Relaxed structures: NbMoN2

Films of NbMoN2 with (11-20) faces were cut to different thicknesses. Each has the bulk's composition, and bare surfaces. Indices refer to the conventional cell of the ordered crystal (P63/mmc). The in-plane lattice was held at the bulk's, and all atoms relaxed.

NbMoN2 (P63/mmc), relaxed in PBE (VASP):
{"group": "P6_3/mmc", "cell": {"a": 2.909, "c": 11.469}, "sites": [["Mo", "2a", 0, 0, 0], ["N", "4f", "1/3", "2/3", 0.1258], ["Nb", "2b", 0, 0, 0.25]]}

The (11-20) surface of NbMoN2 (P63/mmc), 4.4 Å film, relaxed in PBE (VASP):
24
Lattice="11.469 0 0 0 5.0392 0 0 0 15.9083" pbc="T T F"
N 7.106 0.946 6.593
N 10.097 0.946 6.593
Nb 8.602 2.337 6.57
Nb 2.867 2.702 6.57
N 1.372 4.093 6.593
N 4.363 4.093 6.593
Mo 0 2.52 6.713
Mo 5.735 2.52 6.713
Mo 0 0 7.954
Mo 5.735 0 7.954
Nb 8.602 0.041 7.954
N 1.489 1.648 7.954
N 4.246 1.648 7.954
N 7.223 3.391 7.954
N 9.98 3.391 7.954
Nb 2.867 4.998 7.954
Mo 0 2.52 9.195
Mo 5.735 2.52 9.195
N 7.106 0.946 9.315
N 10.097 0.946 9.315
Nb 8.602 2.337 9.338
Nb 2.867 2.702 9.338
N 1.372 4.093 9.315
N 4.363 4.093 9.315

The (11-20) surface of NbMoN2 (P63/mmc), 5.8 Å film, relaxed in PBE (VASP):
32
Lattice="11.469 0 0 0 5.0392 0 0 0 17.3625" pbc="T T F"
Nb 8.602 2.421 6.544
Nb 2.867 2.618 6.544
N 7.105 0.99 6.613
N 10.098 0.99 6.613
N 1.371 4.049 6.613
N 4.364 4.049 6.613
Mo 0 2.52 6.952
Mo 5.735 2.52 6.952
Mo 0 0 7.799
Mo 5.735 0 7.799
N 1.569 1.554 7.839
N 4.166 1.554 7.839
N 7.303 3.485 7.839
N 9.9 3.485 7.839
Nb 8.602 0.113 7.93
Nb 2.867 4.926 7.93
Nb 2.867 2.407 9.433
Nb 8.602 2.633 9.433
N 7.303 0.966 9.524
N 9.9 0.966 9.524
N 1.569 4.074 9.524
N 4.166 4.074 9.524
Mo 0 2.52 9.563
Mo 5.735 2.52 9.563
Mo 0 0 10.41
Mo 5.735 0 10.41
N 1.371 1.53 10.749
N 4.364 1.53 10.749
N 7.105 3.509 10.749
N 10.098 3.509 10.749
Nb 2.867 0.098 10.818
Nb 8.602 4.941 10.818

The (11-20) surface of NbMoN2 (P63/mmc), 7.3 Å film, relaxed in PBE (VASP):
40
Lattice="11.469 0 0 0 5.0392 0 0 0 18.8167" pbc="T T F"
Nb 8.602 2.397 6.533
Nb 2.867 2.642 6.533
N 7.116 0.97 6.602
N 10.087 0.97 6.602
N 1.382 4.069 6.602
N 4.353 4.069 6.602
Mo 0 2.52 6.788
Mo 5.735 2.52 6.788
Mo 0 0 7.911
Mo 5.735 0 7.911
Nb 8.602 0.046 7.903
N 1.481 1.628 7.919
N 4.253 1.628 7.919
N 7.216 3.411 7.919
N 9.988 3.411 7.919
Nb 2.867 4.993 7.903
N 7.208 0.852 9.408
N 9.996 0.852 9.408
Mo 0 2.52 9.408
Nb 2.867 2.512 9.408
Mo 5.735 2.52 9.408
Nb 8.602 2.527 9.408
N 1.473 4.188 9.408
N 4.261 4.188 9.408
Mo 0 0 10.905
Mo 5.735 0 10.905
Nb 8.602 0.046 10.914
N 1.481 1.628 10.897
N 4.253 1.628 10.897
N 7.216 3.411 10.897
N 9.988 3.411 10.897
Nb 2.867 4.993 10.914
Mo 0 2.52 12.029
Mo 5.735 2.52 12.029
N 7.116 0.97 12.215
N 10.087 0.97 12.215
N 1.382 4.069 12.215
N 4.353 4.069 12.215
Nb 8.602 2.397 12.284
Nb 2.867 2.642 12.284
